Relaxed structures: In3NP2

In In3NP2, every P atom was replaced by As or Sb. Each began in the structure of In3NP2, and the atoms and the lattice relaxed within its symmetry.

In3NP2 (P3m1), relaxed in optB88-vdW (SIESTA):
{"group": "P3m1", "cell": {"a": 4.025, "c": 9.932}, "sites": [["In", "1a", 0, 0, 0.9741], ["In", "1b", "1/3", "2/3", 0.695], ["In", "1c", "2/3", "1/3", 0.335], ["N", "1b", "1/3", "2/3", 0.917], ["P", "1a", 0, 0, 0.2353], ["P", "1c", "2/3", "1/3", 0.5937]]}

In3NAs2 (P3m1), relaxed in optB88-vdW (SIESTA):
{"group": "P3m1", "cell": {"a": 4.122, "c": 10.253}, "sites": [["As", "1a", 0, 0, 0.2315], ["As", "1c", "2/3", "1/3", 0.595], ["In", "1a", 0, 0, 0.9686], ["In", "1b", "1/3", "2/3", 0.7023], ["In", "1c", "2/3", "1/3", 0.3359], ["N", "1b", "1/3", "2/3", 0.9167]]}

In3NSb2 (P3m1), unstable to distortion according to a learned potential, relaxed in r2SCAN (VASP):
{"group": "P3m1", "cell": {"a": 4.258, "c": 10.75}, "sites": [["In", "1a", 0, 0, 0.9585], ["In", "1b", "1/3", "2/3", 0.7157], ["In", "1c", "2/3", "1/3", 0.3381], ["N", "1b", "1/3", "2/3", 0.9152], ["Sb", "1a", 0, 0, 0.2249], ["Sb", "1c", "2/3", "1/3", 0.5975]]}

In3NSb2 (P3m1), unstable to distortion according to a learned potential, relaxed in optB88-vdW (SIESTA):
{"group": "P3m1", "cell": {"a": 4.313, "c": 10.993}, "sites": [["In", "1a", 0, 0, 0.9572], ["In", "1b", "1/3", "2/3", 0.7172], ["In", "1c", "2/3", "1/3", 0.3388], ["N", "1b", "1/3", "2/3", 0.9153], ["Sb", "1a", 0, 0, 0.2241], ["Sb", "1c", "2/3", "1/3", 0.5974]]}

In3NAs2 (P3m1), held on the lattice of In3NP2, relaxed in r2SCAN (VASP):
{"group": "P3m1", "cell": {"a": 3.964, "c": 9.777}, "sites": [["As", "1a", 0, 0, 0.2299], ["As", "1c", "2/3", "1/3", 0.5946], ["In", "1a", 0, 0, 0.9679], ["In", "1b", "1/3", "2/3", 0.702], ["In", "1c", "2/3", "1/3", 0.3353], ["N", "1b", "1/3", "2/3", 0.9204]]}

In3NAs2 (P3m1), held on the lattice of In3NP2, relaxed in PBEsol (VASP):
{"group": "P3m1", "cell": {"a": 3.941, "c": 9.767}, "sites": [["As", "1a", 0, 0, 0.2285], ["As", "1c", "2/3", "1/3", 0.5942], ["In", "1a", 0, 0, 0.9663], ["In", "1b", "1/3", "2/3", 0.7038], ["In", "1c", "2/3", "1/3", 0.3358], ["N", "1b", "1/3", "2/3", 0.9214]]}

In3NAs2 (P3m1), held on the lattice of In3NP2, relaxed in optB88-vdW (SIESTA):
{"group": "P3m1", "cell": {"a": 4.025, "c": 9.934}, "sites": [["As", "1a", 0, 0, 0.2296], ["As", "1c", "2/3", "1/3", 0.5945], ["In", "1a", 0, 0, 0.9672], ["In", "1b", "1/3", "2/3", 0.7027], ["In", "1c", "2/3", "1/3", 0.3353], ["N", "1b", "1/3", "2/3", 0.9207]]}
